Crystal record: CaAg2SeTe (P3m1)

This crystal was derived from SrAg2SeTe (P3m1) by replacing Sr by Ca.

The geometry is from HSE06 (VASP, 520 eV cutoff) under symmetry constraints. Single-point runs followed with TASK (GPAW). Values from r2SCAN (VASP) and the machine-learned potential PET-OMAD-S follow a separate relaxation.

Computing times, on virtual CPUs of a shared Intel Xeon server
Method | k-points | One run
HSE06 (VASP) | 5×5×3 | not given
r2SCAN (VASP) | 7×7×4 | not given
TASK (GPAW) | 7×7×4 | 2.3 min on 2 CPUs
HSE03 (VASP) | 4×4×2 | not given
PET-OMAD-S | n/a | under 1 s on 1 CPU
One run is the wall time to compute the 5-atom cell from scratch, at fixed geometry with those k-points, plus any analysis of its bands, orbitals and charges, which differs between methods. Semilocal runs correct the energies, forces and stresses of HSE06 (VASP) for a coarse k-mesh, and a single run's time leaves them out.

Spin-orbit coupling is left out of the properties listed below, though the crystal holds Te. TASK is a meta-GGA for band gaps, whose exchange depends strongly on the kinetic energy density, with LDA correlation.

The crystal is trigonal, P3m1 (No. 156), with a = 4.487 Å, c = 7.323 Å. Its sites are Se 1b (1/3, 2/3, 0.859); Ca 1c (2/3, 1/3, 0.651); Ag 1a (0, 0, 0.008), 1b (1/3, 2/3, 0.236); Te 1a (0, 0, 0.399).

Property | Method and value
Band gap (eV) | HSE06 gives 1.23, r2SCAN gives 0.84, TASK gives 1.53
Formation energy (eV/atom) | HSE06 gives −0.912, r2SCAN gives −0.894, PET-OMAD-S gives −0.738
Volume per atom (Å³) | HSE06 gives 25.53, r2SCAN gives 25.37, PET-OMAD-S gives 24.28
Bulk modulus (GPa) | PET-OMAD-S gives 51
Harmonic-mean electron mass (m_e) | r2SCAN gives 0.145, TASK gives 0.202
Harmonic-mean hole mass (m_e) | r2SCAN gives 0.31, TASK gives 0.44
Shear modulus (GPa) | PET-OMAD-S gives 18

In HSE06 the gap is direct; the valence edge is mainly Te p. All-electron LDA in the program FLEUR disagrees on the band gap, giving 0.21 eV. LDA in the program Quantum ESPRESSO disagrees on the band gap, giving 0.21 eV.

At 0 K, PBEsol in the program VASP finds no imaginary vibration at the zone centre.